Tetragonal Ag2O8IBr from first principles

This crystal was modelled from AgO4I (I41/a) by replacing 50% of the I by Br in an ordered pattern.

PBEsol: plane-wave DFT (our DFT code), gave the structure
HSE06: hybrid DFT (our DFT code), at the PBEsol geometry
MACE-MPA-0: machine-learned potential, relaxed for itself

Computing times, on virtual CPUs of a shared Intel Xeon (Granite Rapids) server
Method | k-points | One run
PBEsol (our DFT code) | 6×6×6 | 2.4 min on 1 CPU
r2SCAN (our DFT code) | 6×6×6 | 69 s on 1 CPU
HSE06 (our DFT code) | 4×4×4 | 4 min on 2 CPUs
MACE-MPA-0 | n/a | under 1 s on 1 CPU
One run is the wall time to compute the 12-atom cell from scratch, at fixed geometry with those k-points, plus any analysis of its bands, orbitals and charges, which differs between methods.

Spin-orbit coupling is left out of the properties listed below, though the crystal holds I. The formation energy's elemental references include the Br2 molecule and the I2 molecule.

The crystal is tetragonal (I-4). Its primitive cell in POSCAR format:
Ag2O8IBr
1.0
0 -5.2134 0
-5.2134 0 0
2.6067 -2.6067 -5.9645
O Ag Br I
8 2 1 1
Direct
0.2229 0.6609 0.8405
0.6075 0.5263 0.3461
0.0464 0.8198 0.3461
0.9366 0.1796 0.8405
0.8198 0.6075 0.6539
0.6609 0.9366 0.1595
0.1796 0.2229 0.1595
0.5263 0.0464 0.6539
0.5 0.5 0
0.25 0.25 0.5
0.75 0.75 0.5
0 0 0

Ag has 8 O at 2.44 to 2.64 Å; I has 4 O at 1.81 Å; Br has 4 O at 1.65 Å.

Property | PBEsol | HSE06 | MACE-MPA-0
Band gap (eV) | 0.11 | 1.71 | n/a
Formation energy (eV/atom) | 0.030 | n/a | −0.120
Volume per atom (Å³) | 13.51 | n/a | 15.46
Bulk modulus (GPa) | 51 | n/a | 31

In VASP, PBEsol gives a band gap of 0.00 eV.

At 0 K, PBEsol finds no imaginary vibration at the zone centre. In PBEsol it is unstable against its elements.